Relaxed structures from a DFT study of As on O's site in ZrSiO4 (I41/amd)

They can include metastable forms and reference structures, such as a clean host or a free molecule. Learned potentials proposed many of the starting structures, and made any amorphous part.

A periodic cell (AsO63Si16Zr16, charge +1), relaxed in r2SCAN:
96
Lattice="6.6226 -6.6226 5.988 6.6226 6.6226 5.988 -6.6226 -6.6226 5.988" pbc="T T T"
O 1.184 -1.68 2.626
O -1.28 -1.977 2.748
Si -0.02 -1.692 3.727
Zr 3.322 1.674 3.746
O 3.239 -2.84 4.13
O 3.325 -0.418 4.169
O -0.054 -0.412 4.736
O 0.075 -2.873 4.852
Si 3.31 -1.646 5.232
Zr -0.025 -4.956 5.27
O 4.493 -4.651 5.533
O 2.089 -5.054 5.727
O -4.601 -5.039 5.699
O -2.134 -4.951 5.673
O 2.107 1.628 5.675
O 4.543 1.652 5.666
O 4.537 -1.692 6.301
O 2.101 -1.638 6.31
Si -3.358 -4.963 6.743
Si 3.373 -4.871 6.674
Zr 0.006 -1.659 6.714
Zr 6.639 -1.631 6.712
Si 3.324 1.614 6.737
Zr 6.688 4.668 6.657
O -0.039 -6.185 7.154
O 0.01 -3.75 7.171
O 6.771 -3.631 7.172
O 6.597 0.376 7.184
O 6.63 2.73 7.151
As 5.831 -6.299 7.301
O 3.922 -6.188 7.6
O -3.346 -6.17 7.833
O -3.339 -3.732 7.797
O 3.352 0.405 7.81
O 3.278 2.818 7.83
O 3.272 -3.791 7.858
Zr 3.331 -8.409 8.223
Zr -3.317 -8.265 8.242
Si 0.015 -4.976 8.23
Zr 3.319 -1.654 8.23
Si 6.603 1.564 8.278
Si 6.57 -4.607 8.427
O -1.216 -8.288 8.648
O 1.236 -8.24 8.635
O -1.209 -1.685 8.634
O 1.239 -1.669 8.616
O 5.417 -1.693 8.69
O 7.868 -1.596 8.679
O 1.276 -5.068 9.253
O -1.2 -4.97 9.307
O 5.38 1.632 9.329
O 7.823 1.625 9.338
O 7.84 -4.844 9.375
O 5.373 -4.516 9.507
Si 0.012 -8.274 9.699
Si 0.025 -1.681 9.691
Zr 9.908 1.676 9.713
Zr 3.316 -4.903 9.831
Si 6.65 -1.619 9.751
Zr 3.293 1.635 9.755
O 3.362 -7.05 10.069
O 9.904 -2.867 10.132
O 3.218 -9.512 10.176
O 3.247 -2.857 10.187
O 3.329 -0.434 10.15
O 10.032 -0.414 10.199
O 0.072 -2.961 10.719
O 0.04 -9.48 10.773
O -0.009 -7.06 10.777
O 0.038 -0.488 10.77
O 6.604 -0.399 10.815
O 6.733 -2.81 10.864
Zr -0.037 -11.551 11.114
Si 3.311 -8.247 11.196
Zr -0.011 -5.04 11.2
Si 9.966 -1.669 11.223
Si 3.323 -1.63 11.239
Zr 6.636 -4.939 11.291
O 2.082 -4.988 11.657
O 4.517 -4.986 11.709
O 4.535 -8.268 12.264
O 2.1 -8.188 12.277
O 11.184 -1.876 12.277
O 4.539 -1.654 12.304
O 2.103 -1.625 12.308
O 8.772 -1.58 12.331
Zr 6.637 -1.636 12.713
Si 3.286 -4.974 12.754
O 6.629 -6.197 13.123
O 6.65 -3.746 13.155
O 3.28 -6.181 13.828
O 3.259 -3.74 13.798
Zr 3.324 -8.272 14.213
Si 6.63 -4.987 14.197
O 5.393 -4.972 15.241
O 7.849 -5.008 15.261

A periodic cell (AsO63Si16Zr16, charge +3), relaxed in r2SCAN:
96
Lattice="6.6226 -6.6226 5.988 6.6226 6.6226 5.988 -6.6226 -6.6226 5.988" pbc="T T T"
O 1.164 -1.59 2.575
O -1.257 -1.351 2.707
Si 0.05 -1.563 3.75
Zr 3.315 1.641 3.73
O 3.335 -2.927 4.179
O 3.297 -0.472 4.158
O -0.023 -2.83 4.742
O 0.044 -0.358 4.816
Zr -0.007 -4.933 5.235
Si 3.323 -1.69 5.237
O 4.538 1.622 5.64
O -4.539 -5.049 5.666
O -2.091 -4.956 5.658
O 2.177 -5.006 5.658
O 2.1 1.65 5.672
O 4.73 -5.037 5.83
O 2.1 -1.689 6.302
O 4.547 -1.717 6.312
Zr 6.732 4.689 6.548
Si -3.306 -4.982 6.737
Si 3.365 -4.908 6.714
Zr 0.003 -1.624 6.722
Zr 6.645 -1.65 6.736
Si 3.327 1.607 6.72
O 0.018 -6.155 7.123
O 6.726 -3.801 7.107
O 0.034 -3.723 7.136
O 6.618 0.387 7.166
O 6.584 2.787 7.153
As 5.552 -6.478 7.475
O 3.727 -6.253 7.718
O -3.321 -6.197 7.813
O -3.322 -3.759 7.796
O 3.348 0.402 7.8
O 3.332 2.814 7.822
O 3.279 -3.803 7.857
Zr 3.202 -8.439 8.244
Zr -3.294 -8.28 8.233
Si 0.014 -4.947 8.208
Zr 3.32 -1.66 8.224
Si 6.622 1.585 8.247
Si 6.521 -4.633 8.453
O -1.229 -8.252 8.643
O 1.201 -8.243 8.641
O -1.212 -1.644 8.635
O 1.239 -1.604 8.617
O 5.429 -1.724 8.666
O 7.857 -1.651 8.651
O -1.206 -4.972 9.281
O 1.252 -5.04 9.261
O 7.807 -4.924 9.343
O 5.407 1.646 9.31
O 7.843 1.646 9.311
O 5.343 -4.522 9.535
Si -0.023 -8.257 9.708
Si 0.023 -1.629 9.678
Si 6.652 -1.62 9.74
Zr 3.355 1.612 9.729
Zr 9.912 1.611 9.683
Zr 3.266 -4.908 9.869
O 3.317 -9.503 10.141
O 3.268 -7.048 10.116
O 9.903 -2.899 10.129
O 3.362 -0.434 10.136
O 3.242 -2.855 10.167
O 10.006 -0.45 10.197
O 0.066 -2.924 10.689
O 0.015 -9.49 10.759
O -0.012 -7.073 10.804
O 0.038 -0.444 10.803
O 6.619 -0.382 10.784
O 6.731 -2.801 10.858
Zr 0.106 -11.508 11.066
Si 3.312 -8.259 11.209
Zr -0.029 -5.043 11.18
Si 9.946 -1.707 11.226
Si 3.345 -1.634 11.218
Zr 6.628 -4.896 11.324
O 2.05 -4.955 11.678
O 4.499 -4.999 11.718
O 2.093 -8.289 12.281
O 4.537 -8.249 12.273
O 11.157 -1.883 12.304
O 4.546 -1.662 12.295
O 2.121 -1.628 12.282
O 8.742 -1.619 12.329
Zr 6.615 -1.607 12.696
Si 3.269 -4.98 12.759
O 6.614 -6.163 13.156
O 6.618 -3.709 13.169
O 3.259 -6.198 13.827
O 3.262 -3.75 13.812
Zr 3.325 -8.306 14.211
Si 6.614 -4.946 14.208
O 5.407 -4.951 15.298
O 7.865 -4.937 15.252

A periodic cell (AsO63Si16Zr16, atomic moments summing to 0.6 μB), relaxed in r2SCAN:
96
Lattice="6.6226 -6.6226 5.988 6.6226 6.6226 5.988 -6.6226 -6.6226 5.988" pbc="T T T"
O -1.281 -1.953 2.73
O 1.212 -1.794 2.651
Si -0.02 -1.699 3.709
Zr 3.311 1.665 3.752
O 3.303 -2.867 4.147
O 3.294 -0.433 4.15
O -0.035 -0.409 4.712
O 0.039 -2.868 4.854
Si 3.306 -1.653 5.223
Zr -0.024 -4.948 5.263
O 4.488 -4.853 5.607
O -4.571 -4.986 5.655
O -2.126 -4.964 5.675
O 2.066 -4.99 5.68
O 2.096 1.622 5.687
O 4.534 1.645 5.66
O 4.528 -1.655 6.293
O 2.09 -1.639 6.291
Zr 6.67 4.635 6.611
Si -3.359 -4.967 6.733
Si 3.305 -4.947 6.721
Zr -0.003 -1.658 6.696
Zr 6.62 -1.616 6.702
Si 3.318 1.634 6.742
O 6.618 2.718 7.133
O -0.026 -6.18 7.152
O -0.011 -3.745 7.168
O 6.714 -3.578 7.178
O 6.599 0.377 7.181
As 6.276 -6.299 7.315
O -3.389 -6.181 7.816
O 3.409 -6.179 7.789
O -3.343 -3.743 7.797
O 3.29 -3.744 7.807
O 3.346 0.418 7.809
O 3.286 2.848 7.815
Zr -3.333 -8.287 8.225
Zr 3.33 -8.319 8.225
Si -0.007 -4.97 8.225
Zr 3.312 -1.656 8.224
Si 6.602 1.568 8.27
Si 6.609 -4.552 8.441
O -1.232 -8.275 8.637
O 1.219 -8.26 8.633
O -1.226 -1.683 8.61
O 1.222 -1.674 8.597
O 5.401 -1.656 8.689
O 7.853 -1.606 8.691
O -1.23 -4.992 9.29
O 1.225 -5.014 9.277
O 5.383 1.636 9.323
O 7.825 1.63 9.32
O 7.859 -4.706 9.432
O 5.375 -4.528 9.481
Si -0.006 -8.283 9.691
Zr 3.304 -4.952 9.745
Si 0.005 -1.683 9.664
Zr 3.29 1.651 9.735
Zr 9.913 1.658 9.727
Si 6.629 -1.606 9.752
O 3.347 -7.06 10.124
O 9.94 -2.874 10.137
O 3.222 -9.512 10.168
O 3.251 -2.872 10.152
O 3.305 -0.436 10.151
O 9.981 -0.431 10.174
O 0.023 -2.966 10.687
O 0.017 -0.49 10.728
O -0.002 -9.479 10.77
O -0.012 -7.062 10.763
O 6.601 -0.386 10.812
O 6.674 -2.791 10.872
Zr -0.022 -11.556 11.113
Si 3.3 -8.272 11.211
Zr -0.01 -5.043 11.184
Si 3.314 -1.655 11.216
Si 9.949 -1.669 11.221
Zr 6.615 -4.926 11.283
O 2.071 -4.995 11.643
O 4.508 -4.997 11.682
O 4.525 -8.29 12.272
O 2.086 -8.222 12.287
O 11.169 -1.791 12.278
O 2.094 -1.685 12.283
O 4.525 -1.653 12.291
O 8.737 -1.625 12.301
Si 3.282 -4.986 12.732
Zr 6.629 -1.63 12.716
O 6.607 -6.197 13.116
O 6.62 -3.748 13.15
O 3.275 -6.194 13.809
O 3.275 -3.757 13.789
Zr 3.306 -8.278 14.213
Si 6.612 -4.988 14.195
O 5.38 -4.982 15.243
O 7.844 -5.006 15.242

A periodic cell (AsO63Si16Zr16, charge +2, atomic moments summing to 0.7 μB), relaxed in r2SCAN:
96
Lattice="6.6226 -6.6226 5.988 6.6226 6.6226 5.988 -6.6226 -6.6226 5.988" pbc="T T T"
O 1.167 -1.625 2.607
O -1.281 -1.801 2.73
Si -0.002 -1.659 3.742
Zr 3.319 1.66 3.737
O 3.263 -2.874 4.154
O 3.313 -0.439 4.165
O 0.055 -2.865 4.824
O -0.036 -0.394 4.758
Si 3.308 -1.662 5.236
Zr -0.017 -4.95 5.262
O 4.572 -4.789 5.604
O -4.585 -5.05 5.693
O -2.124 -4.95 5.665
O 2.116 -5.044 5.711
O 2.103 1.628 5.666
O 4.542 1.644 5.657
O 2.097 -1.651 6.314
O 4.536 -1.706 6.305
Zr 6.692 4.662 6.617
Si -3.341 -4.972 6.742
Si 3.373 -4.881 6.685
Zr -0.001 -1.647 6.72
Zr 6.637 -1.631 6.715
Si 3.323 1.607 6.727
O -0.027 -6.173 7.144
O 6.726 -3.695 7.118
O 0.019 -3.738 7.166
O 6.6 0.379 7.179
O 6.627 2.747 7.152
As 5.731 -6.382 7.435
O 3.875 -6.212 7.646
O -3.331 -6.181 7.827
O -3.336 -3.742 7.795
O 3.351 0.403 7.807
O 3.289 2.813 7.823
O 3.273 -3.799 7.859
Zr 3.274 -8.426 8.228
Zr -3.315 -8.273 8.238
Si 0.012 -4.966 8.225
Zr 3.313 -1.655 8.233
Si 6.616 1.569 8.271
Si 6.546 -4.571 8.439
O -1.227 -8.279 8.644
O 1.219 -8.23 8.633
O -1.216 -1.662 8.639
O 1.231 -1.628 8.629
O 5.416 -1.71 8.679
O 7.853 -1.629 8.661
O 1.264 -5.062 9.261
O -1.204 -4.969 9.302
O 7.822 -4.866 9.347
O 7.834 1.624 9.333
O 5.393 1.65 9.321
O 5.355 -4.505 9.516
Si -0.005 -8.266 9.696
Si 0.014 -1.652 9.694
Si 6.645 -1.62 9.746
Zr 3.322 1.626 9.743
Zr 9.92 1.647 9.71
Zr 3.291 -4.903 9.854
O 3.329 -7.048 10.082
O 9.896 -2.882 10.129
O 3.338 -0.432 10.148
O 3.239 -9.514 10.163
O 3.236 -2.854 10.181
O 10.012 -0.432 10.193
O 0.065 -2.943 10.71
O 0.036 -9.488 10.754
O -0.021 -7.069 10.788
O 0.012 -0.46 10.801
O 6.603 -0.393 10.801
O 6.73 -2.809 10.86
Zr 0.027 -11.529 11.087
Si 3.308 -8.251 11.197
Zr -0.019 -5.043 11.195
Si 9.952 -1.686 11.221
Si 3.322 -1.631 11.234
Zr 6.63 -4.927 11.301
O 2.069 -4.979 11.668
O 4.509 -4.985 11.715
O 4.532 -8.267 12.266
O 2.092 -8.221 12.274
O 11.172 -1.876 12.278
O 4.536 -1.659 12.3
O 2.098 -1.624 12.298
O 8.758 -1.592 12.331
Zr 6.622 -1.624 12.704
Si 3.28 -4.975 12.762
O 6.629 -6.184 13.13
O 6.65 -3.73 13.155
O 3.276 -6.187 13.83
O 3.257 -3.742 13.808
Zr 3.318 -8.281 14.209
Si 6.629 -4.97 14.194
O 5.405 -4.961 15.254
O 7.851 -4.983 15.265

A periodic cell (AsO63Si16Zr16, charge +5), relaxed in r2SCAN:
96
Lattice="6.6226 -6.6226 5.988 6.6226 6.6226 5.988 -6.6226 -6.6226 5.988" pbc="T T T"
O 1.16 -1.626 2.596
O -1.279 -1.356 2.705
Zr 3.353 1.633 3.745
Si 0.022 -1.628 3.751
O 3.305 -2.924 4.161
O 3.29 -0.468 4.163
O -0.058 -2.904 4.723
O 0.033 -0.462 4.873
Zr -0.018 -4.965 5.217
Si 3.296 -1.693 5.232
O 2.126 -4.979 5.611
O -4.543 -5.041 5.694
O -2.088 -4.964 5.669
O 4.551 1.623 5.652
O 2.114 1.674 5.702
O 4.702 -5.006 5.949
O 2.072 -1.69 6.305
O 4.521 -1.718 6.295
Zr 6.779 4.755 6.628
Si 3.261 -4.856 6.701
Zr 6.633 -1.581 6.694
Si 3.355 1.62 6.741
Si -3.302 -4.984 6.758
Zr -0.002 -1.686 6.777
O 0.028 -3.743 7.133
O 6.644 0.457 7.105
O 0.029 -6.161 7.152
O 6.765 -3.728 7.221
O 6.563 2.855 7.185
As 5.311 -6.349 7.588
O 3.508 -6.238 7.724
O -3.258 -6.216 7.81
O -3.345 -3.763 7.829
O 3.3 0.422 7.817
O 3.408 2.833 7.827
O 3.19 -3.775 7.863
Zr -3.297 -8.282 8.25
Si -0.001 -4.94 8.222
Zr 3.295 -1.635 8.207
Si 6.618 1.606 8.233
Zr 3.179 -8.46 8.282
O 7.866 -1.557 8.612
O 5.399 -1.514 8.566
O -1.228 -8.258 8.665
O 1.186 -8.258 8.68
Si 6.756 -4.176 8.742
O -1.205 -1.624 8.683
O 1.23 -1.602 8.675
O 5.369 -5.134 8.962
O 7.862 -5.148 9.334
O 1.225 -5.018 9.291
O -1.204 -4.941 9.299
O 5.417 1.562 9.319
O 7.839 1.608 9.289
Si 6.611 -1.574 9.618
Zr 9.909 1.629 9.635
Si -0.037 -8.248 9.748
Si 0.017 -1.589 9.744
Zr 3.208 -4.926 9.809
Zr 3.349 1.599 9.753
O 3.28 -7.058 10.122
O 6.543 -3.189 10.102
O 3.392 -2.88 10.139
O 3.317 -9.513 10.158
O 9.946 -2.876 10.175
O 3.345 -0.446 10.159
O 9.966 -0.412 10.187
O -0.004 -9.465 10.812
O -0.018 -7.035 10.797
O 0.058 -2.874 10.772
O 6.637 -0.596 10.874
O 0.036 -0.406 10.891
Zr 0.107 -11.477 11.139
Si 3.322 -8.265 11.226
Zr -0.017 -4.992 11.2
Si 3.393 -1.667 11.215
Si 9.944 -1.651 11.239
Zr 6.715 -5.121 11.381
O 4.565 -4.981 11.583
O 2.102 -4.924 11.654
O 2.099 -8.269 12.284
O 4.548 -8.276 12.295
O 2.16 -1.679 12.283
O 4.602 -1.714 12.288
O 8.713 -1.727 12.322
O 11.183 -1.601 12.351
Si 3.359 -4.965 12.696
Zr 6.612 -1.575 12.814
O 6.624 -3.723 13.09
O 6.636 -6.169 13.209
O 3.359 -6.181 13.772
O 3.338 -3.751 13.774
Zr 3.341 -8.286 14.212
Si 6.62 -4.903 14.231
O 5.425 -4.913 15.335
O 7.862 -4.867 15.284

A periodic cell (AsO63Si16Zr16, charge +4, atomic moments summing to 0.7 μB), relaxed in r2SCAN:
96
Lattice="6.6226 -6.6226 5.988 6.6226 6.6226 5.988 -6.6226 -6.6226 5.988" pbc="T T T"
O 1.241 -1.677 2.629
O -1.183 -1.492 2.675
Si 0.078 -1.67 3.755
Zr 3.345 1.633 3.752
O 3.347 -2.911 4.162
O 3.31 -0.461 4.161
O -0.016 -2.919 4.758
O 0.05 -0.482 4.859
Zr -0.025 -4.975 5.219
Si 3.319 -1.682 5.234
O 2.094 -4.906 5.576
O -4.562 -5.024 5.695
O -2.102 -4.956 5.668
O 4.538 1.644 5.659
O 2.098 1.677 5.695
O 4.622 -5.058 5.929
O 2.088 -1.676 6.3
O 4.542 -1.682 6.298
Zr 6.816 4.758 6.65
Si 3.185 -4.897 6.738
Zr 6.646 -1.576 6.681
Si 3.336 1.652 6.744
Si -3.318 -4.981 6.754
Zr 0.015 -1.689 6.779
O 0.012 -3.746 7.142
O 6.632 0.452 7.103
O 0.017 -6.164 7.165
O 6.723 -3.718 7.222
O 6.577 2.843 7.177
As 5.362 -6.388 7.579
O -3.263 -6.215 7.803
O 3.046 -6.16 7.799
O -3.358 -3.761 7.827
O 3.235 -3.725 7.834
O 3.293 0.446 7.818
O 3.379 2.868 7.822
Zr -3.262 -8.285 8.24
Si -0.022 -4.939 8.232
Zr 3.309 -1.621 8.208
Si 6.612 1.603 8.231
Zr 3.219 -8.375 8.27
O 7.874 -1.557 8.599
O 5.412 -1.503 8.572
O -1.203 -8.265 8.669
O 1.207 -8.29 8.686
Si 6.736 -4.187 8.738
O -1.199 -1.627 8.689
O 1.239 -1.61 8.674
O 5.379 -5.141 9.023
O 7.867 -5.139 9.326
O -1.23 -4.95 9.302
O 1.179 -4.944 9.326
O 5.412 1.573 9.317
O 7.836 1.593 9.279
Si 6.628 -1.577 9.618
Si 0.026 -1.598 9.746
Zr 3.329 1.628 9.744
Zr 9.906 1.64 9.65
Si -0.012 -8.262 9.754
Zr 3.187 -4.94 9.759
O 3.338 -9.501 10.148
O 3.343 -7.06 10.122
O 6.567 -3.186 10.106
O 3.405 -2.877 10.128
O 9.95 -2.871 10.163
O 3.357 -0.436 10.161
O 9.953 -0.415 10.181
O -0.005 -9.477 10.821
O 0.007 -7.035 10.788
O 0.054 -2.869 10.784
O 6.657 -0.595 10.872
O 0.05 -0.411 10.883
Zr 0.067 -11.504 11.161
Si 3.348 -8.269 11.223
Zr -0.023 -4.982 11.204
Si 3.415 -1.667 11.206
Si 9.948 -1.652 11.234
Zr 6.687 -5.136 11.374
O 4.563 -4.981 11.581
O 2.099 -4.94 11.647
O 2.115 -8.265 12.271
O 4.566 -8.285 12.301
O 2.187 -1.677 12.28
O 4.629 -1.716 12.276
O 8.712 -1.741 12.303
O 11.188 -1.602 12.339
Si 3.353 -4.969 12.689
Zr 6.639 -1.583 12.823
O 6.618 -3.729 13.089
O 6.625 -6.179 13.207
O 3.362 -6.184 13.769
O 3.341 -3.753 13.77
Zr 3.353 -8.279 14.206
Si 6.616 -4.91 14.23
O 5.417 -4.918 15.336
O 7.849 -4.882 15.289

A periodic cell (AsO63Si16Zr16, charge +5), relaxed in r2SCAN:
96
Lattice="6.6226 -6.6226 5.988 6.6226 6.6226 5.988 -6.6226 -6.6226 5.988" pbc="T T T"
O 1.131 -1.621 2.603
O -1.304 -1.325 2.74
Si 0.014 -1.625 3.774
Zr 3.332 1.637 3.76
O 3.269 -2.912 4.172
O 3.264 -0.461 4.179
O -0.087 -2.901 4.736
O 0.029 -0.459 4.891
Zr -0.043 -4.966 5.233
Si 3.271 -1.686 5.247
O 2.085 -4.98 5.644
O -4.581 -5.034 5.715
O -2.12 -4.961 5.682
O 4.53 1.622 5.672
O 2.093 1.679 5.716
O 4.64 -4.969 5.867
O 2.05 -1.692 6.323
O 4.499 -1.706 6.307
Zr 6.759 4.748 6.627
Si 3.254 -4.848 6.702
Zr 6.61 -1.581 6.709
Si -3.334 -4.98 6.772
Zr -0.025 -1.683 6.792
Si 3.332 1.621 6.758
O -0.002 -3.741 7.149
O 6.634 0.456 7.124
O -0.005 -6.161 7.169
O 6.707 -3.728 7.238
O 6.537 2.856 7.204
As 5.302 -6.374 7.671
O 3.508 -6.23 7.73
O -3.284 -6.213 7.824
O -3.365 -3.758 7.844
O 3.272 0.423 7.834
O 3.383 2.835 7.844
O 3.194 -3.775 7.876
Si -0.026 -4.938 8.237
Zr 3.275 -1.633 8.22
Zr 3.144 -8.46 8.294
Zr -3.319 -8.28 8.267
Si 6.601 1.606 8.254
O 7.842 -1.579 8.628
O 5.375 -1.5 8.581
O -1.253 -8.258 8.681
O 1.159 -8.255 8.692
O -1.227 -1.622 8.695
O 1.209 -1.605 8.688
Si 6.732 -4.166 8.762
O 5.356 -5.144 9.018
O 7.846 -5.128 9.347
O 1.204 -5.015 9.302
O -1.225 -4.941 9.318
O 5.394 1.561 9.334
O 7.819 1.612 9.312
Si 6.586 -1.571 9.635
Zr 9.897 1.633 9.673
Si -0.063 -8.248 9.764
Zr 3.182 -4.918 9.829
Si -0.005 -1.591 9.755
Zr 3.322 1.602 9.771
O 3.248 -7.052 10.133
O 6.507 -3.183 10.121
O 3.297 -9.505 10.172
O 3.37 -2.875 10.153
O 9.933 -2.877 10.193
O 3.318 -0.443 10.175
O 9.94 -0.417 10.206
O -0.024 -9.463 10.827
O -0.041 -7.034 10.812
O 0.038 -2.879 10.78
O 6.618 -0.591 10.888
O 0.012 -0.413 10.905
Zr 0.057 -11.48 11.153
Si 3.297 -8.258 11.24
Zr -0.041 -4.996 11.219
Si 3.371 -1.663 11.229
Si 9.928 -1.654 11.259
Zr 6.691 -5.114 11.394
O 4.539 -4.982 11.608
O 2.078 -4.916 11.674
O 2.076 -8.267 12.299
O 4.526 -8.263 12.307
O 2.138 -1.682 12.297
O 4.581 -1.709 12.301
O 8.692 -1.725 12.339
O 11.164 -1.616 12.375
Si 3.333 -4.963 12.722
Zr 6.587 -1.573 12.826
O 6.608 -3.72 13.101
O 6.622 -6.167 13.22
O 3.329 -6.179 13.797
O 3.317 -3.747 13.796
Zr 3.317 -8.281 14.23
Si 6.605 -4.9 14.242
O 5.405 -4.911 15.334
O 7.839 -4.866 15.301

A periodic cell (AsO63Si16Zr16, charge +4, atomic moments summing to 0.7 μB), relaxed in r2SCAN:
96
Lattice="6.6226 -6.6226 5.988 6.6226 6.6226 5.988 -6.6226 -6.6226 5.988" pbc="T T T"
O 1.163 -1.652 2.63
O -1.259 -1.869 2.712
Si -0.011 -1.738 3.756
Zr 3.392 1.621 3.765
O 3.22 -2.892 4.151
O 3.284 -0.46 4.167
O -0.049 -0.472 4.777
O 0.044 -2.916 4.854
Si 3.26 -1.68 5.235
Zr -0.027 -4.962 5.269
O 4.53 -4.831 5.609
O 2.068 -5.05 5.707
O -4.593 -5.045 5.726
O -2.122 -4.964 5.672
O 2.112 1.622 5.686
O 4.565 1.608 5.698
O 2.054 -1.651 6.329
O 4.495 -1.711 6.288
Zr 6.572 -1.617 6.633
Si 3.311 -4.855 6.677
Zr 6.661 4.724 6.731
Si -3.334 -4.992 6.762
Zr -0.016 -1.688 6.778
Si 3.334 1.61 6.752
O -0.028 -6.184 7.177
O 0.01 -3.748 7.19
O 6.678 -3.708 7.173
O 6.693 0.368 7.191
O 6.632 2.769 7.161
O 3.724 -6.16 7.727
O -3.267 -6.213 7.828
As 5.59 -6.066 7.767
O -3.328 -3.757 7.822
O 3.246 -3.759 7.845
O 3.304 0.414 7.836
O 3.325 2.828 7.831
Zr -3.324 -8.293 8.24
Si 0.013 -4.967 8.247
Zr 3.243 -1.631 8.235
Zr 3.274 -8.429 8.261
Si 6.629 1.572 8.269
O 5.357 -1.526 8.602
O -1.229 -8.29 8.658
O 1.209 -8.234 8.662
O 7.738 -2.061 8.678
O -1.221 -1.631 8.704
O 1.198 -1.604 8.708
Si 6.975 -3.773 8.772
O 5.5 -4.889 9.107
O -1.175 -4.954 9.341
O 1.264 -5.046 9.283
O 7.927 -4.935 9.32
O 5.405 1.59 9.328
O 7.834 1.599 9.341
Si -0.017 -8.255 9.72
Si 6.501 -1.577 9.713
Zr 9.922 1.642 9.691
Zr 3.251 -4.916 9.808
Si -0.008 -1.613 9.793
Zr 3.313 1.621 9.765
O 3.341 -7.064 10.107
O 3.232 -9.519 10.185
O 3.328 -2.875 10.162
O 9.955 -2.901 10.178
O 9.889 -0.463 10.152
O 3.304 -0.445 10.18
O 6.473 -3.109 10.367
O 0.006 -9.474 10.78
O -0.03 -7.048 10.791
O 0.034 -2.899 10.806
O 6.665 -0.52 10.863
O -0.025 -0.431 10.938
Zr 0.02 -11.513 11.142
Si 3.295 -8.265 11.231
Zr 0.01 -4.999 11.224
Si 3.323 -1.662 11.247
Si 9.935 -1.675 11.241
Zr 6.682 -5.128 11.312
O 4.554 -4.996 11.613
O 2.109 -4.97 11.651
O 4.53 -8.293 12.3
O 2.082 -8.232 12.319
O 2.101 -1.675 12.321
O 4.577 -1.7 12.277
O 8.711 -1.695 12.326
O 11.169 -1.668 12.325
Si 3.344 -4.988 12.721
Zr 6.612 -1.613 12.819
O 6.649 -3.744 13.084
O 6.635 -6.195 13.158
O 3.323 -6.208 13.794
O 3.326 -3.767 13.787
Zr 3.372 -8.302 14.224
Si 6.633 -4.943 14.2
O 5.413 -4.951 15.268
O 7.841 -4.94 15.29

A periodic cell (AsO63Si16Zr16, charge +4, atomic moments summing to 0.7 μB), relaxed in r2SCAN:
96
Lattice="6.6226 -6.6226 5.988 6.6226 6.6226 5.988 -6.6226 -6.6226 5.988" pbc="T T T"
O 1.201 -1.652 2.613
O -1.218 -1.756 2.67
Si 0.015 -1.705 3.729
Zr 3.366 1.613 3.751
O 3.327 -2.937 4.145
O 3.285 -0.48 4.14
O 0.046 -2.908 4.804
O -0.02 -0.458 4.776
Zr 0.002 -4.953 5.225
Si 3.287 -1.701 5.21
O 2.172 -4.967 5.555
O -4.507 -5.029 5.667
O -2.062 -4.973 5.656
O 2.101 1.64 5.694
O 4.551 1.606 5.66
O 4.723 -5.096 6.119
O 2.067 -1.653 6.289
O 4.511 -1.712 6.274
Zr 6.591 -1.606 6.62
Si -3.276 -4.995 6.739
Si 3.338 1.634 6.739
Zr 6.672 4.765 6.7
Si 3.182 -4.936 6.777
Zr 0.003 -1.68 6.754
O 0.047 -6.167 7.145
O 0.031 -3.745 7.148
O 6.786 -3.687 7.118
O 6.686 0.393 7.145
O 6.604 2.802 7.13
As 5.591 -6.008 7.515
O -3.268 -6.22 7.796
O 3.174 -6.186 7.831
O -3.306 -3.77 7.801
O 3.162 -3.725 7.818
O 3.313 0.429 7.814
O 3.364 2.854 7.809
Zr 3.284 -8.361 8.245
Zr -3.303 -8.291 8.212
Si 0.001 -4.951 8.223
Zr 3.26 -1.63 8.213
Si 6.617 1.594 8.218
O -1.219 -8.252 8.63
O 1.212 -8.276 8.646
O 5.373 -1.511 8.57
Si 6.945 -3.815 8.732
O 7.748 -2.053 8.672
O -1.215 -1.627 8.678
O 1.203 -1.597 8.676
O 5.464 -4.865 8.894
O -1.21 -4.968 9.29
O 1.198 -4.965 9.321
O 7.911 -4.932 9.333
O 5.423 1.595 9.307
O 7.84 1.616 9.269
Zr 9.893 1.626 9.593
Si -0.013 -8.256 9.7
Zr 3.219 -4.949 9.741
Si 6.509 -1.589 9.692
Zr 3.347 1.631 9.721
Si -0.001 -1.601 9.762
O 3.354 -7.071 10.131
O 3.343 -2.879 10.126
O 9.975 -2.9 10.148
O 9.894 -0.451 10.126
O 3.28 -9.516 10.159
O 3.318 -0.439 10.155
O 6.426 -3.13 10.31
O -0.021 -9.474 10.763
O -0.008 -7.047 10.767
O 0.011 -2.874 10.79
O 6.677 -0.52 10.835
O 0.013 -0.414 10.898
Zr 0.147 -11.499 11.145
Si 3.318 -8.28 11.225
Zr -0.005 -4.984 11.191
Si 3.342 -1.669 11.21
Si 9.925 -1.675 11.212
Zr 6.686 -5.109 11.31
O 2.102 -4.965 11.621
O 4.556 -5.003 11.55
O 2.099 -8.252 12.305
O 4.548 -8.315 12.297
O 2.119 -1.687 12.288
O 4.587 -1.692 12.253
O 8.686 -1.746 12.272
O 11.149 -1.624 12.301
Si 3.352 -4.994 12.659
Zr 6.631 -1.608 12.796
O 6.597 -3.745 13.092
O 6.603 -6.182 13.167
O 3.333 -6.209 13.745
O 3.346 -3.779 13.742
Zr 3.372 -8.322 14.207
Si 6.601 -4.934 14.219
O 5.408 -4.955 15.342
O 7.852 -4.921 15.262
